Crystal record: RuCu4Al7 (Pmmm)

The starting structure is that of Al2Cu (P4/mmm), with 1/8 of the Al replaced by Ru in one ordered arrangement.

PBE: plane-wave DFT, gave the structure
MACE-MPA-0: machine-learned potential, relaxed for itself

Computing times, on virtual CPUs of a shared Intel Xeon (Granite Rapids) server
Method | k-points | One run
PBE | 8×7×4 | 2.2 min on 1 CPU
r2SCAN | 8×7×4 | 4 min on 1 CPU
MACE-MPA-0 | n/a | under 1 s on 1 CPU
One run is the wall time to compute the 12-atom cell from scratch, at fixed geometry with those k-points, plus any analysis of its bands, orbitals and charges, which differs between methods.

A machine-learned potential finds that this structure, once disturbed, distorts and gains at least 33 meV per atom. The density of states is a broadened average over interpolated bands, and can be 20% or more from the value at the Fermi level itself.

Formation energy (eV/atom): PBE gives −0.126, MACE-MPA-0 gives −0.149
Volume per atom (Å³): PBE gives 16.19, MACE-MPA-0 gives 16.16
Bulk modulus (GPa): MACE-MPA-0 gives 106
Density of states within 0.4 eV of E_F (states/eV per atom): PBE gives 0.38

It has no band gap in PBE.

At 0 K, MACE-MPA-0 finds it unstable, with imaginary vibration at the zone centre (down to 80i cm⁻¹).

The crystal is orthorhombic (Pmmm). Its primitive cell in extended XYZ format, in Å:
12
Lattice="4.2181 0 0 0 5.0711 0 0 0 9.0835" pbc="T T T"
Al 2.109 2.536 7.674
Al 0 2.536 4.542
Al 2.109 0 6.148
Al 0 0 4.542
Al 2.109 2.536 1.409
Al 2.109 0 2.936
Al 0 0 0
Cu 0 3.785 6.733
Cu 0 1.286 6.733
Cu 0 3.785 2.35
Cu 0 1.286 2.35
Ru 0 2.536 0